Relaxed structures: NiTiCl6

Sheets with different numbers of (0001) layers were taken from layered NiTiCl6, stacked as in the bulk. Each sheet stands free in vacuum, and its atoms and in-plane lattice relaxed.

A sheet of NiTiCl6 (R3), 1 layer, spin-polarized, relaxed in rev-vdW-DF2 (VASP):
8
Lattice="5.9906 0 0 -2.9953 5.188 0 0 0 15.7055" pbc="T T F"
Cl 1.047 1.85 6.495
Cl -1.917 3.356 6.495
Cl 0.87 5.17 6.495
Ni 2.995 1.729 7.853
Ti 0 3.459 7.853
Cl -1.047 1.85 9.21
Cl 1.917 3.356 9.21
Cl -0.87 5.17 9.21

A sheet of NiTiCl6 (R3), 2 layers, spin-polarized, relaxed in rev-vdW-DF2 (VASP):
16
Lattice="5.9832 0 0 -2.9916 5.1816 0 0 0 21.4044" pbc="T T F"
Cl 1.046 1.846 6.471
Cl -1.916 3.353 6.471
Cl 0.87 5.164 6.471
Ni 2.992 1.727 7.827
Ti 0 3.454 7.833
Cl -1.041 1.836 9.184
Cl 1.922 3.362 9.184
Cl -0.881 5.165 9.184
Cl 0.883 1.707 12.221
Cl -1.955 3.563 12.221
Cl 1.072 5.093 12.221
Ti 0 0 13.572
Ni 0 3.454 13.574
Cl -0.869 1.711 14.933
Cl 1.945 3.573 14.933
Cl -1.075 5.079 14.933
